Relaxed structures: HfZrCN

Films of HfZrCN with (11-20) faces were cut to different thicknesses. Each has the bulk's composition, and bare surfaces. The in-plane lattice was held at the bulk's, and all atoms relaxed.

The (11-20) surface of HfZrCN (P3m1), 4.8 Å film, relaxed in r2SCAN:
24
Lattice="11.0146 0 0 0 5.5675 0 0 0 16.195" pbc="T T F"
Zr 1.325 1.233 6.544
C 8.253 2.872 6.547
C 10.998 2.874 6.549
Hf 9.612 4.479 6.497
Hf 6.931 1.216 6.591
Zr 4.143 4.213 6.611
N 2.773 2.7 6.662
N 5.512 2.686 6.679
C 8.279 0.055 8.098
C 10.987 0.062 8.098
Zr 4.123 1.682 8.098
Hf 9.636 1.872 8.098
Zr 1.305 3.814 8.098
Hf 6.956 3.806 8.098
N 2.798 5.478 8.098
N 5.519 5.496 8.098
N 2.773 2.7 9.533
N 5.512 2.686 9.516
Hf 6.931 1.216 9.604
C 8.253 2.872 9.648
C 10.998 2.874 9.646
Zr 4.143 4.213 9.584
Zr 1.325 1.233 9.651
Hf 9.612 4.479 9.698

The (11-20) surface of HfZrCN (P3m1), 4.8 Å film, relaxed in PBEsol:
24
Lattice="10.9064 0 0 0 5.5341 0 0 0 16.195" pbc="T T F"
C 8.18 2.844 6.543
Hf 9.522 4.477 6.516
Zr 1.322 1.19 6.557
Hf 6.855 1.182 6.595
C 10.882 2.841 6.551
Zr 4.099 4.217 6.616
N 2.738 2.694 6.666
N 5.468 2.691 6.679
C 8.196 0.052 8.098
C 10.88 0.057 8.098
Zr 4.085 1.682 8.098
Hf 9.54 1.866 8.098
Zr 1.303 3.775 8.098
Hf 6.877 3.774 8.098
N 2.757 5.458 8.098
N 5.467 5.474 8.098
N 2.738 2.694 9.529
N 5.468 2.691 9.516
Zr 1.322 1.19 9.638
Hf 6.855 1.182 9.6
C 10.882 2.841 9.644
Zr 4.099 4.217 9.579
C 8.18 2.844 9.652
Hf 9.522 4.477 9.679

The (11-20) surface of HfZrCN (P3m1), 6.4 Å film, relaxed in r2SCAN:
32
Lattice="11.0146 0 0 0 5.5675 0 0 0 17.7925" pbc="T T F"
Zr 1.342 1.214 6.493
Hf 9.623 4.478 6.475
Hf 6.898 1.204 6.578
C 0.005 2.871 6.582
C 8.24 2.882 6.598
Zr 4.141 4.248 6.641
N 2.761 2.677 6.793
N 5.518 2.687 6.843
N 5.507 5.494 7.846
N 2.785 5.481 7.886
C 8.269 0.071 7.984
C 11.002 0.074 7.969
Zr 4.115 1.665 8.12
Hf 9.635 1.88 8.078
Zr 1.277 3.8 8.089
Hf 6.997 3.813 8.085
Zr 1.277 1.016 9.703
Hf 6.997 1.03 9.707
Zr 4.115 4.449 9.673
Hf 9.635 4.664 9.715
C 8.269 2.855 9.808
C 11.002 2.857 9.823
N 2.785 2.697 9.906
N 5.507 2.71 9.946
N 5.518 5.471 10.95
N 2.761 5.461 11
C 0.005 0.087 11.211
C 8.24 0.098 11.195
Zr 4.141 1.464 11.151
Hf 6.898 3.988 11.215
Hf 9.623 1.695 11.317
Zr 1.342 3.998 11.299

The (11-20) surface of HfZrCN (P3m1), 6.4 Å film, relaxed in PBEsol:
32
Lattice="10.9064 0 0 0 5.5341 0 0 0 17.7925" pbc="T T F"
Zr 1.337 1.182 6.525
Hf 9.531 4.466 6.49
Hf 6.83 1.178 6.593
C 0.002 2.844 6.586
C 8.163 2.853 6.596
Zr 4.097 4.241 6.64
N 2.737 2.684 6.779
N 5.46 2.689 6.819
N 2.752 5.461 7.925
N 5.452 5.468 7.906
C 8.192 0.06 7.995
C 10.888 0.061 7.983
Zr 4.078 1.676 8.13
Hf 9.541 1.868 8.087
Zr 1.278 3.765 8.104
Hf 6.912 3.776 8.102
Zr 1.278 0.998 9.688
Hf 6.912 1.009 9.691
Zr 4.078 4.443 9.663
Hf 9.541 4.635 9.706
C 8.192 2.827 9.798
C 10.888 2.828 9.81
N 2.752 2.694 9.867
N 5.452 2.701 9.887
N 2.737 5.452 11.014
N 5.46 5.456 10.974
C 0.002 0.077 11.206
C 8.163 0.086 11.196
Zr 4.097 1.474 11.153
Hf 6.83 3.945 11.2
Hf 9.531 1.699 11.303
Zr 1.337 3.949 11.268

The (11-20) surface of HfZrCN (P3m1), 8.0 Å film, relaxed in r2SCAN:
40
Lattice="11.0146 0 0 0 5.5675 0 0 0 19.3901" pbc="T T F"
Zr 1.359 1.228 6.48
C 8.244 2.828 6.55
C 11.002 2.829 6.53
Hf 9.608 4.461 6.483
Hf 6.887 1.204 6.553
N 2.774 2.726 6.722
Zr 4.149 4.313 6.664
N 5.516 2.721 6.757
C 8.251 0.035 7.991
C 11.008 0.042 7.968
N 2.789 5.525 8.003
N 5.509 5.532 8.01
Zr 4.124 1.767 8.11
Hf 9.632 1.853 8.056
Zr 1.289 3.771 8.065
Hf 6.973 3.766 8.089
Zr 1.283 0.971 9.695
Hf 6.987 0.971 9.695
N 2.788 2.725 9.695
N 5.503 2.718 9.695
C 8.259 2.816 9.695
C 11.004 2.824 9.695
Zr 4.14 4.484 9.695
Hf 9.633 4.644 9.695
Zr 4.124 1.767 11.28
Hf 9.632 1.853 11.334
Zr 1.289 3.771 11.325
Hf 6.973 3.766 11.301
C 8.251 0.035 11.399
C 11.008 0.042 11.422
N 2.789 5.525 11.387
N 5.509 5.532 11.38
N 5.516 2.721 12.633
N 2.774 2.726 12.668
Zr 4.149 4.313 12.726
Hf 6.887 1.204 12.837
C 8.244 2.828 12.84
Zr 1.359 1.228 12.91
C 11.002 2.829 12.86
Hf 9.608 4.461 12.908

The (11-20) surface of HfZrCN (P3m1), 8.0 Å film, relaxed in PBEsol:
40
Lattice="10.9064 0 0 0 5.5341 0 0 0 19.3901" pbc="T T F"
Zr 1.357 1.187 6.524
C 10.889 2.803 6.549
Hf 9.518 4.452 6.501
Hf 6.814 1.17 6.583
C 8.169 2.806 6.558
N 2.748 2.723 6.727
Zr 4.103 4.297 6.659
N 5.46 2.718 6.755
C 8.177 0.027 8.008
C 10.896 0.033 7.989
N 2.756 5.501 8.018
N 5.455 5.506 8.031
Zr 4.086 1.766 8.131
Hf 9.537 1.841 8.07
Zr 1.29 3.74 8.084
Hf 6.89 3.737 8.104
Zr 1.285 0.954 9.695
Hf 6.903 0.956 9.695
N 2.754 2.724 9.695
N 5.452 2.718 9.695
C 8.186 2.795 9.695
C 10.89 2.798 9.695
Zr 4.099 4.508 9.695
Hf 9.537 4.618 9.695
Zr 4.086 1.766 11.259
Hf 9.537 1.841 11.32
Zr 1.29 3.74 11.306
Hf 6.89 3.737 11.286
C 8.177 0.027 11.382
C 10.896 0.033 11.401
N 2.756 5.501 11.372
N 5.455 5.506 11.359
N 5.46 2.718 12.635
N 2.748 2.723 12.663
Zr 4.103 4.297 12.731
Hf 6.814 1.17 12.807
C 8.169 2.806 12.832
C 10.889 2.803 12.841
Zr 1.357 1.187 12.866
Hf 9.518 4.452 12.889
